Crystal record: CoNiB (Fdd2)

The starting structure is a calculated one from the Alexandria database (agm002200356).

How was it computed?
Structure relaxed by PBEsol in our DFT code. Also run on that structure: the hybrid HSE06 (our DFT code) and r2SCAN (VASP). Relaxed separately: the machine-learned potential PET-OMat-S.

Computing times, on virtual CPUs of a shared AMD EPYC server
Method | k-points | One run
PBEsol (our DFT code) | 7×7×7 | 66 s on 1 CPU
r2SCAN (VASP) | 7×7×7 | not given
r2SCAN-L (VASP) | 7×7×7 | not given
HSE06 (our DFT code) | 7×7×7 | 88 s on 8 CPUs
HSEsol (our DFT code) | 7×7×7 | 1.7 min on 8 CPUs
PET-OMat-S | n/a | under 1 s on 1 CPU
One run is the wall time to compute the 12-atom cell from scratch, at fixed geometry with those k-points, plus any analysis of its bands, orbitals and charges, which differs between methods.

The properties listed below are for a state with no moment on Co or Ni. HSE06 tends to make a metal's bands too wide and its moments too large, so a GGA is often nearer to measurement. The density of states is a broadened average over interpolated bands, and can be 20% or more from the value at the Fermi level itself.

Where are the atoms?
data_CoNiB
_symmetry_space_group_name_H-M 'Fdd2'
_symmetry_Int_Tables_number 43
_cell_length_a 7.862
_cell_length_b 9.176
_cell_length_c 6.051
_cell_angle_alpha 90
_cell_angle_beta 90
_cell_angle_gamma 90
loop_
_atom_site_label
_atom_site_fract_x
_atom_site_fract_y
_atom_site_fract_z
B1 0.05 0.227 0.2794
Co1 0.2745 0.1204 0.2493
Ni1 0.0744 0.119 0.5777

What does the calculation predict?
Property | Method and value
Formation energy (eV/atom) | PBEsol gives −0.241, PET-OMat-S gives −0.206
Volume per atom (Å³) | PBEsol gives 9.10, PET-OMat-S gives 9.40
Bulk modulus (GPa) | PBEsol gives 254, PET-OMat-S gives 224
Density of states within 0.4 eV of E_F (states/eV per atom) | PBEsol gives 0.89, HSE06 gives 0.40, r2SCAN gives 0.79
Shear modulus (GPa) | PBEsol gives 86, PET-OMat-S gives 77
Debye temperature from elasticity (K) | PBEsol gives 532, PET-OMat-S gives 504

It has no band gap in PBEsol, and the states at the Fermi level are mainly Co d and Ni d. It has none in HSE06 or HSEsol either.

What has been measured?
A sample of this composition has been made, with a cell that fits I4/mcm (Schuch et al., 2021).

What is known of its stability?
At 0 K, PBEsol finds no imaginary vibration at the zone centre.